Relaxed structures: BiSb3Se3Te3

One point defect at a time was put into a sheet of BiSb3Se3Te3: Se vacancy (next to 2 Bi and 4 Sb); Se vacancy (next to 1 Bi and 5 Sb); Se-on-Te antisite (site 3 of 3). The perfect cell has 20 atoms. Its lattice was held, and the atoms relaxed.

A sheet of BiSb3Se3Te3, relaxed in PBEsol (GPAW):
20
Lattice="4.139 7.1742 0 -8.2779 0 0 0 0 20.1158" pbc="T T F"
Te -6.208 1.282 6.487
Te -2.069 1.282 6.487
Se -4.139 4.698 6.711
Se 0 4.698 6.711
Sb -4.139 2.442 8.227
Sb 0 2.442 8.227
Bi -2.069 5.946 8.259
Bi 2.069 5.946 8.259
Se -4.139 0.003 10.087
Se 0 0.003 10.087
Se -6.208 3.575 10.087
Se -2.069 3.575 10.087
Sb -4.139 4.787 11.837
Sb 0 4.787 11.837
Sb -6.208 1.189 11.893
Sb -2.069 1.189 11.893
Te -4.139 2.39 13.614
Te 0 2.39 13.614
Te -2.069 5.972 13.599
Te 2.069 5.972 13.599

A neutral Se vacancy (next to 2 Bi and 4 Sb) in a sheet of BiSb3Se3Te3, 20-atom cell, relaxed in PBEsol (GPAW):
19
Lattice="4.139 7.1742 0 -8.2779 0 0 0 0 20.1158" pbc="T T F"
Te -6.191 1.264 6.521
Te -2.087 1.264 6.521
Se 0 4.709 6.749
Se -4.139 4.727 6.906
Sb -4.139 2.419 8.239
Sb 0 2.423 8.263
Bi -1.939 5.989 8.384
Bi 1.939 5.989 8.384
Se 0 0.005 10.094
Se -2.049 3.569 10.088
Se 2.049 3.569 10.088
Sb 0 4.901 11.659
Sb -6.174 1.14 11.838
Sb -2.104 1.14 11.838
Sb -4.139 4.777 11.824
Te 0 2.396 13.428
Te -4.139 2.378 13.584
Te -2.051 5.954 13.552
Te 2.051 5.954 13.552

A neutral Se vacancy (next to 1 Bi and 5 Sb) in a sheet of BiSb3Se3Te3, 20-atom cell, relaxed in PBEsol (GPAW):
19
Lattice="4.139 7.1742 0 -8.2779 0 0 0 0 20.1158" pbc="T T F"
Te -6.208 1.298 6.502
Te -2.069 1.253 6.698
Se -4.163 4.702 6.751
Se 0.024 4.702 6.751
Sb -4.183 2.49 8.274
Sb 0.044 2.49 8.274
Bi -2.069 5.961 8.272
Bi 2.069 5.758 8.462
Se -2.069 3.588 10.076
Se -4.137 7.172 10.095
Se -0.002 7.172 10.095
Sb -4.233 4.77 11.715
Sb 0.094 4.77 11.715
Sb -6.208 1.246 11.863
Sb -2.069 1.21 11.865
Te -2.069 5.964 13.402
Te 2.069 5.97 13.549
Te -4.139 2.413 13.577
Te 0 2.413 13.577

A neutral Se-on-Te antisite (site 3 of 3) in a sheet of BiSb3Se3Te3, 20-atom cell, relaxed in PBEsol (GPAW):
20
Lattice="4.139 7.1742 0 -8.2779 0 0 0 0 20.1158" pbc="T T F"
Te -6.202 1.28 6.493
Te -2.076 1.28 6.493
Se -4.139 4.697 6.723
Se 0 4.704 6.717
Sb -4.139 2.442 8.233
Sb 0 2.443 8.234
Bi -2.064 5.948 8.274
Bi 2.064 5.948 8.274
Se 0 0.007 10.093
Se -6.213 3.575 10.092
Se -2.065 3.575 10.092
Se 0 7.168 10.119
Sb 0 4.759 11.841
Sb -6.244 1.205 11.907
Sb -2.034 1.205 11.907
Sb -4.139 4.786 11.875
Se 0 2.378 13.377
Te -4.139 2.395 13.63
Te -2.076 5.973 13.614
Te 2.076 5.973 13.614
